Tetragonal CaAg2V2O7 from first principles

The starting structure is that of Li2CaTa2O7 (I4/mmm), with Ta replaced by V, and Li replaced by Ag.

VASP relaxed the atoms and the lattice in PBE+U, with PBE PAW potentials (O, Ca_pv, V_pv, Ag), a 520 eV cutoff, Gaussian smearing of 0.05 eV, U = 3.25 eV on V d and 6×6×6 k-points along the computed cell's own vectors. r2SCAN was run once at that geometry, with no U, from the same starting spins. The spins are collinear and spin–orbit coupling is left out, so no moment has an orbital part. An atom's moment is the part within a sphere round it, so the atoms' moments needn't add up to the cell's.

Computing times, on virtual CPUs of a shared server
Method | k-points | Work | Runs | Total CPU time
PBE+U (VASP) | 6×6×6 | 1 cell of 12 atoms, relaxed | 6 | 3 h
r2SCAN (VASP) | 6×6×6 | 1 cell of 12 atoms, fixed geometry | 1 | 31 min
A total includes any relaxation, mostly from another method's geometry, and further runs for band edges, spin states, other properties or references, whose cells and meshes can differ.

A machine-learned potential finds that the relaxed structure, once disturbed, distorts and gains about 107 meV per atom or more. The PBE+U formation energy is against the pure elements, each relaxed by the same method but with no U on V. It includes the fitted corrections of Wang et al. (2021) that the Materials Project uses: −0.687 eV for each O and −1.700 eV for each V. In a test on known compounds, such values lay typically 0.05 eV per atom from measured enthalpies, and over 0.18 in one case of ten. It doesn't show whether the crystal is stable against other compounds.

The crystal is tetragonal, I4/mmm (No. 139), with a = 3.817 Å, c = 20.665 Å. These and the sites are of the conventional cell, and the computed one has 12 atoms.

Element | Site | Position | Spin moment in PBE+U (μB) | Spin moment in r2SCAN (μB)
O | 8g | 0, 1/2, 0.0867 | 0.00 | 0.00
O | 4e | 0, 0, 0.3181 | 0.00 | 0.00
O | 2b | 0, 0, 1/2 | 0.00 | 0.00
Ca | 2a | 0, 0, 0 | 0.00 | 0.00
V | 4e | 0, 0, 0.4060 | 0.00 | 0.00
Ag | 4d | 0, 1/2, 1/4 | 0.00 | 0.00

Property | Method and value
Net spin moment of the 12-atom cell | PBE+U gives 0.00 μB, r2SCAN gives 0.01 μB
Formation energy | PBE+U gives −1.940 eV/atom
Volume | PBE+U gives 12.54 Å³ per atom

In PBE+U the state given has no atom with a moment of 0.1 μB or more, and a gap at the computed k-points. Its spins started with sizes of 3 μB on V. The crystal was first relaxed from a start with parallel spins, and two other patterns of signs were then tried at that geometry. Both ended with much the same moments as the first. An order that wasn't tried may lie lower. The relaxation kept the symmetry of the atoms and their starting spins. Any distortions of under 0.02 Å were then averaged out.